Relaxed structures: Sc2TiNbGe2

Films of Sc2TiNbGe2 with (001) faces were cut to different thicknesses. Each has the bulk's composition, and bare surfaces. The in-plane lattice was held at the bulk's, and all atoms relaxed.

The (001) surface of Sc2TiNbGe2 (P-4m2), 7.3 Å film, relaxed in r2SCAN:
6
Lattice="3.9099 0 0 0 3.9099 0 0 0 18.0928" pbc="T T F"
Sc 1.955 0 6.605
Ge 0 1.955 7.071
Ti 0 0 9.046
Nb 1.955 1.955 9.046
Ge 1.955 0 11.022
Sc 0 1.955 11.488

The (001) surface of Sc2TiNbGe2 (P-4m2), 7.3 Å film, relaxed in PBEsol:
6
Lattice="3.862 0 0 0 3.862 0 0 0 18.0928" pbc="T T F"
Sc 1.931 0 6.609
Ge 0 1.931 7.086
Ti 0 0 9.046
Nb 1.931 1.931 9.046
Ge 1.931 0 11.007
Sc 0 1.931 11.483

The (001) surface of Sc2TiNbGe2 (P-4m2), 7.3 Å film, relaxed in r2SCAN+SOC:
6
Lattice="3.91 0 0 0 3.91 0 0 0 18.0928" pbc="T T F"
Sc 1.955 0 6.605
Ge 0 1.955 7.071
Ti 0 0 9.046
Nb 1.955 1.955 9.046
Ge 1.955 0 11.022
Sc 0 1.955 11.488

The (001) surface of Sc2TiNbGe2 (P-4m2), 14.6 Å film, relaxed in r2SCAN:
12
Lattice="3.9099 0 0 0 3.9099 0 0 0 25.4099" pbc="T T F"
Sc 1.955 0 6.59
Ge 0 1.955 7.056
Ti 0 0 9.025
Nb 1.955 1.955 9.025
Ge 1.955 0 10.975
Sc 0 1.955 11.589
Sc 1.955 0 13.821
Ge 0 1.955 14.435
Ti 0 0 16.385
Nb 1.955 1.955 16.385
Ge 1.955 0 18.353
Sc 0 1.955 18.82

The (001) surface of Sc2TiNbGe2 (P-4m2), 14.6 Å film, relaxed in PBEsol:
12
Lattice="3.862 0 0 0 3.862 0 0 0 25.4099" pbc="T T F"
Sc 1.931 0 6.617
Ge 0 1.931 7.087
Ti 0 0 9.043
Nb 1.931 1.931 9.037
Ge 1.931 0 10.981
Sc 0 1.931 11.611
Sc 1.931 0 13.798
Ge 0 1.931 14.429
Ti 0 0 16.367
Nb 1.931 1.931 16.373
Ge 1.931 0 18.323
Sc 0 1.931 18.793

The (001) surface of Sc2TiNbGe2 (P-4m2), 14.6 Å film, relaxed in r2SCAN+SOC:
12
Lattice="3.91 0 0 0 3.91 0 0 0 25.4099" pbc="T T F"
Sc 1.955 0 6.591
Ge 0 1.955 7.057
Ti 0 0 9.026
Nb 1.955 1.955 9.025
Ge 1.955 0 10.975
Sc 0 1.955 11.588
Sc 1.955 0 13.821
Ge 0 1.955 14.435
Ti 0 0 16.384
Nb 1.955 1.955 16.385
Ge 1.955 0 18.353
Sc 0 1.955 18.819

The (001) surface of Sc2TiNbGe2 (P-4m2), 22.0 Å film, relaxed in r2SCAN:
18
Lattice="3.9099 0 0 0 3.9099 0 0 0 32.7271" pbc="T T F"
Sc 1.955 0 6.574
Ge 0 1.955 7.04
Ti 0 0 9.006
Nb 1.955 1.955 9.008
Ge 1.955 0 10.958
Sc 0 1.955 11.568
Sc 1.955 0 13.819
Ge 0 1.955 14.416
Ti 0 0 16.364
Nb 1.955 1.955 16.364
Ge 1.955 0 18.311
Sc 0 1.955 18.908
Sc 1.955 0 21.159
Ge 0 1.955 21.769
Ti 0 0 23.721
Nb 1.955 1.955 23.72
Ge 1.955 0 25.688
Sc 0 1.955 26.154

The (001) surface of Sc2TiNbGe2 (P-4m2), 22.0 Å film, relaxed in PBEsol:
18
Lattice="3.862 0 0 0 3.862 0 0 0 32.7271" pbc="T T F"
Sc 1.931 0 6.617
Ge 0 1.931 7.088
Ti 0 0 9.042
Nb 1.931 1.931 9.038
Ge 1.931 0 10.983
Sc 0 1.931 11.606
Sc 1.931 0 13.814
Ge 0 1.931 14.426
Ti 0 0 16.364
Nb 1.931 1.931 16.364
Ge 1.931 0 18.301
Sc 0 1.931 18.913
Sc 1.931 0 21.121
Ge 0 1.931 21.744
Ti 0 0 23.685
Nb 1.931 1.931 23.689
Ge 1.931 0 25.639
Sc 0 1.931 26.11

The (001) surface of Sc2TiNbGe2 (P-4m2), 22.0 Å film, relaxed in r2SCAN+SOC:
18
Lattice="3.91 0 0 0 3.91 0 0 0 32.7271" pbc="T T F"
Sc 1.955 0 6.575
Ge 0 1.955 7.041
Ti 0 0 9.008
Nb 1.955 1.955 9.009
Ge 1.955 0 10.96
Sc 0 1.955 11.569
Sc 1.955 0 13.82
Ge 0 1.955 14.416
Ti 0 0 16.364
Nb 1.955 1.955 16.364
Ge 1.955 0 18.311
Sc 0 1.955 18.907
Sc 1.955 0 21.158
Ge 0 1.955 21.768
Ti 0 0 23.719
Nb 1.955 1.955 23.718
Ge 1.955 0 25.686
Sc 0 1.955 26.152
